Relaxed structures: BaFeO3

In BaFeO3, one Fe atom in 6 (site 1 of 2) was replaced by Rh, Re or Ir. All runs used one cell of 30 atoms, in which the atoms and the lattice relaxed.

Rh substituting for Fe (site 1 of 2) in BaFeO3 (P63/mmc), 1 in 6, spin-polarized, relaxed in r2SCAN:
{"group": "P-3m1", "cell": {"a": 5.656, "c": 13.754}, "sites": [["Ba", "2c", 0, 0, 0.2514], ["Ba", "2d", "1/3", "2/3", 0.0916], ["Ba", "2d", "1/3", "2/3", 0.4102], ["Fe", "1b", 0, 0, 0.5], ["Fe", "2d", "1/3", "2/3", 0.6558], ["Fe", "2d", "1/3", "2/3", 0.8446], ["O", "6i", 0.0411, 0.5205, 0.7457], ["O", "6i", 0.1713, 0.3426, 0.9156], ["O", "6i", 0.1723, 0.3446, 0.5825], ["Rh", "1a", 0, 0, 0]]}

Rh substituting for Fe (site 1 of 2) in BaFeO3 (P63/mmc), 1 in 6, spin-polarized, relaxed in PBEsol:
{"group": "P-3m1", "cell": {"a": 5.592, "c": 13.581}, "sites": [["Ba", "2c", 0, 0, 0.2514], ["Ba", "2d", "1/3", "2/3", 0.0912], ["Ba", "2d", "1/3", "2/3", 0.4103], ["Fe", "1b", 0, 0, 0.5], ["Fe", "2d", "1/3", "2/3", 0.6546], ["Fe", "2d", "1/3", "2/3", 0.8424], ["O", "6i", 0.0404, 0.5202, 0.7498], ["O", "6i", 0.1708, 0.3417, 0.9158], ["O", "6i", 0.1714, 0.3427, 0.5823], ["Rh", "1a", 0, 0, 0]]}

Re substituting for Fe (site 1 of 2) in BaFeO3 (P63/mmc), 1 in 6, spin-polarized, relaxed in r2SCAN:
{"group": "P-3m1", "cell": {"a": 5.673, "c": 13.899}, "sites": [["Ba", "2c", 0, 0, 0.2609], ["Ba", "2d", "1/3", "2/3", 0.1075], ["Ba", "2d", "1/3", "2/3", 0.4121], ["Fe", "1b", 0, 0, 0.5], ["Fe", "2d", "1/3", "2/3", 0.6553], ["Fe", "2d", "1/3", "2/3", 0.8414], ["O", "6i", 0.0334, 0.5167, 0.7435], ["O", "6i", 0.1599, 0.3198, 0.9219], ["O", "6i", 0.1722, 0.3445, 0.5823], ["Re", "1a", 0, 0, 0]]}

Re substituting for Fe (site 1 of 2) in BaFeO3 (P63/mmc), 1 in 6, spin-polarized, relaxed in PBEsol (doubtful):
{"group": "P-3m1", "cell": {"a": 5.572, "c": 13.637}, "sites": [["Ba", "2c", 0, 0, 0.2589], ["Ba", "2d", "1/3", "2/3", 0.1003], ["Ba", "2d", "1/3", "2/3", 0.414], ["Fe", "1b", 0, 0, 0.5], ["Fe", "2d", "1/3", "2/3", 0.6572], ["Fe", "2d", "1/3", "2/3", 0.84], ["O", "6i", 0.04, 0.52, 0.7532], ["O", "6i", 0.1635, 0.327, 0.9209], ["O", "6i", 0.171, 0.3421, 0.5831], ["Re", "1a", 0, 0, 0]]}

Re substituting for Fe (site 1 of 2) in BaFeO3 (P63/mmc), 1 in 6, spin-polarized, relaxed in HSE06:
{"group": "P-3m1", "cell": {"a": 5.703, "c": 14.039}, "sites": [["Ba", "2c", 0, 0, 0.2619], ["Ba", "2d", "1/3", "2/3", 0.1099], ["Ba", "2d", "1/3", "2/3", 0.4084], ["Fe", "1b", 0, 0, 0.5], ["Fe", "2d", "1/3", "2/3", 0.65], ["Fe", "2d", "1/3", "2/3", 0.8328], ["O", "6i", 0.026, 0.513, 0.7489], ["O", "6i", 0.1555, 0.311, 0.9244], ["O", "6i", 0.1611, 0.3222, 0.5777], ["Re", "1a", 0, 0, 0]]}

Ir substituting for Fe (site 1 of 2) in BaFeO3 (P63/mmc), 1 in 6, spin-polarized, relaxed in r2SCAN (doubtful):
{"group": "P-3m1", "cell": {"a": 5.679, "c": 13.904}, "sites": [["Ba", "2c", 0, 0, 0.2567], ["Ba", "2d", "1/3", "2/3", 0.098], ["Ba", "2d", "1/3", "2/3", 0.4116], ["Fe", "1b", 0, 0, 0.5], ["Fe", "2d", "1/3", "2/3", 0.6562], ["Fe", "2d", "1/3", "2/3", 0.8435], ["Ir", "1a", 0, 0, 0], ["O", "6i", 0.0361, 0.518, 0.7413], ["O", "6i", 0.1637, 0.3275, 0.9193], ["O", "6i", 0.1717, 0.3433, 0.5816]]}

Ir substituting for Fe (site 1 of 2) in BaFeO3 (P63/mmc), 1 in 6, spin-polarized, relaxed in PBEsol (doubtful):
{"group": "P-3m1", "cell": {"a": 5.585, "c": 13.602}, "sites": [["Ba", "2c", 0, 0, 0.2528], ["Ba", "2d", "1/3", "2/3", 0.0915], ["Ba", "2d", "1/3", "2/3", 0.4117], ["Fe", "1b", 0, 0, 0.5], ["Fe", "2d", "1/3", "2/3", 0.6545], ["Fe", "2d", "1/3", "2/3", 0.8391], ["Ir", "1a", 0, 0, 0], ["O", "6i", 0.0421, 0.521, 0.7516], ["O", "6i", 0.1685, 0.3369, 0.9178], ["O", "6i", 0.1712, 0.3425, 0.5824]]}

Ir substituting for Fe (site 1 of 2) in BaFeO3 (P63/mmc), 1 in 6, spin-polarized, relaxed in HSE06:
{"group": "P-3m1", "cell": {"a": 5.667, "c": 13.904}, "sites": [["Ba", "2c", 0, 0, 0.2573], ["Ba", "2d", "1/3", "2/3", 0.0972], ["Ba", "2d", "1/3", "2/3", 0.4119], ["Fe", "1b", 0, 0, 0.5], ["Fe", "2d", "1/3", "2/3", 0.6561], ["Fe", "2d", "1/3", "2/3", 0.8443], ["Ir", "1a", 0, 0, 0], ["O", "6i", 0.0384, 0.5192, 0.7411], ["O", "6i", 0.1628, 0.3257, 0.9194], ["O", "6i", 0.1723, 0.3446, 0.5823]]}
